Relaxed structures: BaAu2

In BaAu2, every Au atom was replaced by Li or Ru. Each began in the structure of BaAu2, and the atoms and the lattice relaxed within its symmetry.

BaAu2 (P6/mmm), relaxed in PBE (VASP):
{"group": "P6/mmm", "cell": {"a": 4.87, "c": 4.248}, "sites": [["Au", "2d", "1/3", "2/3", 0.5], ["Ba", "1a", 0, 0, 0]]}

BaAu2 (P6/mmm), relaxed in r2SCAN (GPAW):
{"group": "P6/mmm", "cell": {"a": 4.862, "c": 4.217}, "sites": [["Au", "2d", "1/3", "2/3", 0.5], ["Ba", "1a", 0, 0, 0]]}

BaLi2 (P6/mmm), unstable to distortion according to a learned potential, relaxed in PBEsol (Quantum ESPRESSO):
{"group": "P6/mmm", "cell": {"a": 5.284, "c": 4.51}, "sites": [["Ba", "1a", 0, 0, 0], ["Li", "2d", "1/3", "2/3", 0.5]]}

BaLi2 (P6/mmm), unstable to distortion according to a learned potential, relaxed in r2SCAN (GPAW):
{"group": "P6/mmm", "cell": {"a": 5.377, "c": 4.707}, "sites": [["Ba", "1a", 0, 0, 0], ["Li", "2d", "1/3", "2/3", 0.5]]}

BaRu2 (P6/mmm), relaxed in PBE (VASP):
{"group": "P6/mmm", "cell": {"a": 4.13, "c": 5.287}, "sites": [["Ba", "1a", 0, 0, 0], ["Ru", "2d", "1/3", "2/3", 0.5]]}

BaRu2 (P6/mmm), relaxed in PBEsol (Quantum ESPRESSO):
{"group": "P6/mmm", "cell": {"a": 4.074, "c": 5.2}, "sites": [["Ba", "1a", 0, 0, 0], ["Ru", "2d", "1/3", "2/3", 0.5]]}

BaRu2 (P6/mmm), relaxed in r2SCAN (GPAW):
{"group": "P6/mmm", "cell": {"a": 4.095, "c": 5.324}, "sites": [["Ba", "1a", 0, 0, 0], ["Ru", "2d", "1/3", "2/3", 0.5]]}

BaLi2 (P6/mmm), held on the lattice of BaAu2, relaxed in PBE (VASP):
{"group": "P6/mmm", "cell": {"a": 4.87, "c": 4.248}, "sites": [["Ba", "1a", 0, 0, 0], ["Li", "2d", "1/3", "2/3", 0.5]]}

BaLi2 (P6/mmm), held on the lattice of BaAu2, relaxed in PBEsol (Quantum ESPRESSO):
{"group": "P6/mmm", "cell": {"a": 4.776, "c": 4.144}, "sites": [["Ba", "1a", 0, 0, 0], ["Li", "2d", "1/3", "2/3", 0.5]]}

BaLi2 (P6/mmm), held on the lattice of BaAu2, relaxed in r2SCAN (GPAW):
{"group": "P6/mmm", "cell": {"a": 4.863, "c": 4.217}, "sites": [["Ba", "1a", 0, 0, 0], ["Li", "2d", "1/3", "2/3", 0.5]]}
